Relaxed structures: CoAg2Cu

In CoAg2Cu, one Cu atom in 9 was replaced by Zn or Au. All runs used one cell of 36 atoms, in which the atoms and the lattice relaxed.

CoAg2Cu (Cm), spin-polarized, relaxed in r2SCAN:
{"group": "Cm", "cell": {"a": 4.715, "b": 2.73, "c": 9.127, "beta": 100.32}, "sites": [["Ag", "2a", 0.0042, 0.5, 0.5141], ["Ag", "2a", 0.2454, 0.5, 0.2346], ["Co", "2a", 0.2551, 0, 0.7661], ["Cu", "2a", 0.4953, 0.5, 0.9853]]}

CoAg2Cu (Cm), spin-polarized, relaxed in PBEsol:
{"group": "Cm", "cell": {"a": 4.684, "b": 2.709, "c": 8.933, "beta": 100.26}, "sites": [["Ag", "2a", 0.0045, 0.5, 0.515], ["Ag", "2a", 0.2454, 0.5, 0.2351], ["Co", "2a", 0.2552, 0, 0.766], ["Cu", "2a", 0.495, 0.5, 0.9839]]}

Zn substituting for Cu in CoAg2Cu (Cm), 1 in 9, spin-polarized, relaxed in r2SCAN:
36
Lattice="-8.2411 -0.0181 -0.0081 -4.1362 -7.1279 -0.0081 1.384 0.7991 8.9552" pbc="T T T"
Ag -11.003 -6.352 2.103
Ag -8.26 -6.344 2.105
Ag -5.51 -6.335 2.078
Ag -9.624 -3.981 2.105
Ag -6.876 -3.97 2.121
Ag -4.129 -3.959 2.087
Ag -8.241 -1.604 2.078
Ag -5.493 -1.596 2.087
Ag -2.744 -1.584 2.083
Ag -6.876 -5.553 4.595
Ag -4.124 -5.546 4.595
Ag -8.248 -3.179 4.595
Ag -5.503 -3.177 4.622
Ag -2.755 -3.166 4.568
Ag -6.865 -0.799 4.595
Ag -4.119 -0.803 4.568
Ag -1.371 -0.792 4.575
Ag -9.62 -5.554 4.658
Co -5.459 -4.793 6.849
Co -1.389 -2.401 6.838
Co -6.88 -2.331 6.849
Co -2.774 -0.002 6.838
Co -8.169 -4.716 6.868
Co -2.782 -4.654 6.851
Co -4.092 -2.363 6.853
Co -5.422 -0.082 6.851
Co -0.091 -0.053 6.859
Zn -11.007 -6.355 8.757
Cu -8.242 -6.321 8.813
Cu -5.548 -6.32 8.812
Cu -9.595 -3.978 8.813
Cu -6.848 -3.954 8.831
Cu -4.141 -3.919 8.826
Cu -8.247 -1.645 8.812
Cu -5.465 -1.627 8.826
Cu -2.705 -1.562 8.814

Zn substituting for Cu in CoAg2Cu (Cm), 1 in 9, spin-polarized, relaxed in PBEsol:
36
Lattice="-8.1261 0.0073 -0.0136 -4.0567 -7.041 -0.0136 1.3685 0.7901 8.8054" pbc="T T T"
Ag -5.408 -6.253 2.043
Ag -8.12 -1.557 2.043
Ag -2.705 -1.562 2.026
Ag -10.826 -6.25 2.069
Ag -8.119 -6.251 2.075
Ag -9.473 -3.906 2.075
Ag -6.766 -3.906 2.087
Ag -4.058 -3.91 2.059
Ag -5.415 -1.559 2.059
Ag -6.756 -5.469 4.531
Ag -8.114 -3.116 4.531
Ag -5.403 -3.119 4.521
Ag -2.697 -3.118 4.483
Ag -4.048 -0.777 4.483
Ag -1.347 -0.778 4.477
Ag -9.467 -5.466 4.568
Ag -4.047 -5.471 4.557
Ag -6.761 -0.769 4.557
Co -8.075 -4.662 6.744
Co -5.426 -4.655 6.74
Co -2.7 -4.544 6.72
Co -6.745 -2.372 6.74
Co -4.039 -2.332 6.719
Co -1.362 -2.331 6.724
Co -5.285 -0.066 6.72
Co -0.112 -0.064 6.722
Co -2.699 -0.014 6.724
Zn -10.814 -6.243 8.551
Cu -5.432 -6.233 8.641
Cu -8.114 -1.588 8.641
Cu -2.702 -1.56 8.648
Cu -8.081 -6.238 8.651
Cu -9.443 -3.88 8.651
Cu -6.752 -3.899 8.686
Cu -4.07 -3.877 8.66
Cu -5.393 -1.586 8.66

Au substituting for Cu in CoAg2Cu (Cm), 1 in 9, spin-polarized, relaxed in r2SCAN:
36
Lattice="-8.2447 0.0134 -0.0262 -4.1107 -7.1469 -0.0262 1.4009 0.8088 8.9778" pbc="T T T"
Ag -2.742 -1.583 2.014
Ag -8.232 -6.334 2.109
Ag -5.482 -6.339 2.068
Ag -9.601 -3.962 2.109
Ag -6.858 -3.96 2.131
Ag -4.113 -3.966 2.062
Ag -8.231 -1.578 2.068
Ag -5.491 -1.579 2.062
Ag -10.977 -6.337 2.151
Ag -2.73 -3.159 4.497
Ag -4.101 -0.784 4.497
Ag -1.36 -0.785 4.5
Ag -6.843 -5.544 4.597
Ag -8.223 -3.155 4.597
Ag -5.476 -3.161 4.582
Ag -4.092 -5.55 4.686
Ag -9.598 -5.541 4.696
Ag -6.853 -0.769 4.686
Co -4.117 -2.377 6.822
Co -1.336 -2.384 6.842
Co -2.733 0.035 6.842
Co -8.188 -4.727 6.859
Co -5.48 -4.72 6.856
Co -2.722 -4.366 6.853
Co -6.828 -2.386 6.856
Co -5.142 -0.175 6.853
Co -0.311 -0.179 6.866
Au -10.953 -6.324 8.566
Cu -8.155 -6.28 8.841
Cu -5.536 -6.274 8.822
Cu -9.516 -3.923 8.841
Cu -4.16 -3.909 8.847
Cu -8.202 -1.658 8.822
Cu -5.465 -1.648 8.847
Cu -2.73 -1.576 8.779
Cu -6.835 -3.946 8.853

Au substituting for Cu in CoAg2Cu (Cm), 1 in 9, spin-polarized, relaxed in PBEsol:
36
Lattice="-8.1724 0.0059 -0.0086 -4.0811 -7.0805 -0.0086 1.3708 0.7914 8.8017" pbc="T T T"
Ag -4.082 -3.934 2.019
Ag -5.447 -1.568 2.019
Ag -2.724 -1.572 1.959
Ag -8.172 -6.285 2.109
Ag -5.441 -6.284 2.067
Ag -9.529 -3.935 2.109
Ag -6.805 -3.929 2.09
Ag -8.163 -1.57 2.067
Ag -10.89 -6.287 2.188
Ag -2.722 -3.135 4.43
Ag -4.076 -0.79 4.43
Ag -1.364 -0.788 4.435
Ag -6.799 -5.5 4.506
Ag -8.163 -3.138 4.506
Ag -5.442 -3.142 4.463
Ag -9.528 -5.501 4.678
Ag -4.074 -5.504 4.67
Ag -6.804 -0.777 4.67
Co -5.539 -4.633 6.741
Co -2.702 -4.338 6.736
Co -6.782 -2.481 6.741
Co -4.149 -2.395 6.674
Co -1.298 -2.392 6.699
Co -5.108 -0.171 6.736
Co -0.32 -0.185 6.745
Co -2.72 0.072 6.699
Co -8.062 -4.655 6.754
Au -10.876 -6.279 8.461
Cu -2.731 -1.577 8.559
Cu -8.116 -6.23 8.684
Cu -5.499 -6.216 8.654
Cu -9.454 -3.914 8.684
Cu -6.802 -3.927 8.738
Cu -4.139 -3.899 8.664
Cu -8.132 -1.655 8.654
Cu -5.446 -1.635 8.664
